Orthorhombic LuIrAl2 from first principles

This crystal was built from LuNiAl2 (Cmcm) by replacing Ni by Ir.

How was it computed?
We optimised the atoms and lattice with plane-wave r2SCAN in VASP, keeping the symmetry. We then ran SG4 (VASP) on the result. For comparison we relaxed it with PBEsol (VASP) and the machine-learned potential MACE-MPA-0.

Computing times, on virtual CPUs of a shared Intel Xeon server
Method | k-points | One run
r2SCAN (VASP) | 10×10×5 | not given
r2SCAN (GPAW) | 10×10×5 | 6.5 min on 8 CPUs
PBEsol (VASP) | 10×10×5 | not given
SG4 (VASP) | 10×10×5 | not given
MACE-MPA-0 | n/a | under 1 s on 1 CPU
One run is the wall time to compute the 8-atom cell from scratch, at fixed geometry with those k-points, plus any analysis of its bands, orbitals and charges, which differs between methods.

SG4 is a GGA for solids, built on the semiclassical atom's expansion to fourth order. The density of states is a broadened average over interpolated bands, and can be 20% or more from the value at the Fermi level itself.

Where are the atoms?
The crystal is orthorhombic (Cmcm). Its primitive cell in POSCAR format:
LuIrAl2
1.0
2.0706 -4.9575 0
2.0706 4.9575 0
0 0 7.0984
Al Ir Lu
4 2 2
Direct
0.6522 0.3478 0.0546
0.3478 0.6522 0.9454
0.3478 0.6522 0.5546
0.6522 0.3478 0.4454
0.2148 0.7852 0.25
0.7852 0.2148 0.75
0.9324 0.0676 0.25
0.0676 0.9324 0.75

What does the calculation predict?
Property | Method and value
Formation energy (eV/atom) | r2SCAN gives −0.940, PBEsol gives −0.831, MACE-MPA-0 gives −0.864
Volume per atom (Å³) | r2SCAN gives 18.22, PBEsol gives 17.93, MACE-MPA-0 gives 18.24
Bulk modulus (GPa) | MACE-MPA-0 gives 111
Density of states within 0.4 eV of E_F (states/eV per atom) | r2SCAN gives 0.49, PBEsol gives 0.53, SG4 gives 0.53

It has no band gap in r2SCAN.

What is known of its stability?
At 0 K, MACE-MPA-0 finds no imaginary vibration in a supercell of 64 atoms.